Relaxed structures: YB6

In YB6, one Y atom in 8 was replaced by La, Lu or Hf. All runs used one cell of 56 atoms, in which the atoms and the lattice relaxed.

La substituting for Y in YB6 (Pm-3m), 1 in 8, relaxed in r2SCAN (VASP):
{"group": "Pm-3m", "cell": {"a": 8.196}, "sites": [["B", "24m", 0.0998, 0.2508, 0.2508], ["B", "24m", 0.2506, 0.2506, 0.4008], ["La", "1a", 0, 0, 0], ["Y", "1b", 0.5, 0.5, 0.5], ["Y", "3c", 0, 0.5, 0.5], ["Y", "3d", 0, 0, 0.5]]}

La substituting for Y in YB6 (Pm-3m), 1 in 8, relaxed in PBEsol (VASP):
{"group": "Pm-3m", "cell": {"a": 8.167}, "sites": [["B", "24m", 0.0997, 0.2507, 0.2507], ["B", "24m", 0.2506, 0.2506, 0.4009], ["La", "1a", 0, 0, 0], ["Y", "1b", 0.5, 0.5, 0.5], ["Y", "3c", 0, 0.5, 0.5], ["Y", "3d", 0, 0, 0.5]]}

Lu substituting for Y in YB6 (Pm-3m), 1 in 8, relaxed in r2SCAN (VASP):
{"group": "P4mm", "cell": {"a": 8.177, "c": 8.179}, "sites": [["B", "4d", 0.2491, 0.2491, 0.0995], ["B", "4d", 0.2492, 0.2492, 0.9008], ["B", "4d", 0.2504, 0.2504, 0.3998], ["B", "4d", 0.2505, 0.2505, 0.5987], ["B", "8g", 0.0992, 0.2497, 0.7491], ["B", "8g", 0.0995, 0.2498, 0.25], ["B", "8g", 0.2498, 0.4004, 0.2491], ["B", "8g", 0.2498, 0.4006, 0.7505], ["Lu", "1a", 0, 0, 0.9703], ["Y", "1a", 0, 0, 0.5039], ["Y", "1b", 0.5, 0.5, 0.5087], ["Y", "1b", 0.5, 0.5, 0.9909], ["Y", "2c", 0, 0.5, 0.5086], ["Y", "2c", 0, 0.5, 0.9944]]}

Lu substituting for Y in YB6 (Pm-3m), 1 in 8, relaxed in PBEsol (VASP):
56
Lattice="8.1576 0 0 0 8.1513 0 0 0 8.1513" pbc="T T T"
Y 4.094 0.001 0.004
Lu 7.85 0.003 0.004
Y 4.156 4.075 0.004
Y 8.124 4.076 0.004
B 2.047 2.038 0.814
B 6.104 2.036 0.812
B 2.047 6.114 0.814
B 6.104 6.116 0.812
B 2.047 0.811 2.041
B 6.104 0.809 2.039
B 0.812 2.025 2.028
B 7.349 2.027 2.03
B 2.027 3.265 2.041
B 6.129 3.267 2.04
B 2.028 4.887 2.041
B 6.129 4.886 2.04
B 0.812 6.127 2.028
B 7.35 6.126 2.03
B 2.047 7.341 2.041
B 6.104 7.343 2.039
B 3.263 2.048 2.051
B 4.884 2.048 2.051
B 3.263 6.104 2.051
B 4.884 6.104 2.051
B 2.027 2.037 3.268
B 6.129 2.037 3.27
B 2.028 6.115 3.268
B 6.129 6.115 3.27
Y 4.156 0.001 4.079
Y 8.124 0.001 4.079
Y 4.164 4.076 4.079
Y 8.081 4.076 4.079
B 2.027 2.037 4.89
B 6.129 2.037 4.889
B 2.028 6.115 4.89
B 6.129 6.115 4.889
B 2.047 0.811 6.118
B 6.104 0.809 6.119
B 0.812 2.025 6.131
B 3.263 2.048 6.107
B 4.884 2.048 6.107
B 7.349 2.027 6.129
B 2.027 3.265 6.118
B 6.129 3.267 6.118
B 2.028 4.887 6.118
B 6.129 4.886 6.118
B 0.812 6.127 6.131
B 3.263 6.104 6.107
B 4.884 6.104 6.107
B 7.35 6.126 6.129
B 2.047 7.341 6.118
B 6.104 7.343 6.119
B 2.047 2.038 7.344
B 6.104 2.036 7.346
B 2.047 6.114 7.344
B 6.104 6.116 7.346

Hf substituting for Y in YB6 (Pm-3m), 1 in 8, relaxed in r2SCAN (VASP):
{"group": "Pm-3m", "cell": {"a": 8.163}, "sites": [["B", "24m", 0.099, 0.2494, 0.2494], ["B", "24m", 0.2493, 0.2493, 0.4003], ["Hf", "1a", 0, 0, 0], ["Y", "1b", 0.5, 0.5, 0.5], ["Y", "3c", 0, 0.5, 0.5], ["Y", "3d", 0, 0, 0.5]]}

Hf substituting for Y in YB6 (Pm-3m), 1 in 8, relaxed in PBEsol (VASP):
{"group": "Pm-3m", "cell": {"a": 8.138}, "sites": [["B", "24m", 0.0989, 0.2494, 0.2494], ["B", "24m", 0.2493, 0.2493, 0.4004], ["Hf", "1a", 0, 0, 0], ["Y", "1b", 0.5, 0.5, 0.5], ["Y", "3c", 0, 0.5, 0.5], ["Y", "3d", 0, 0, 0.5]]}
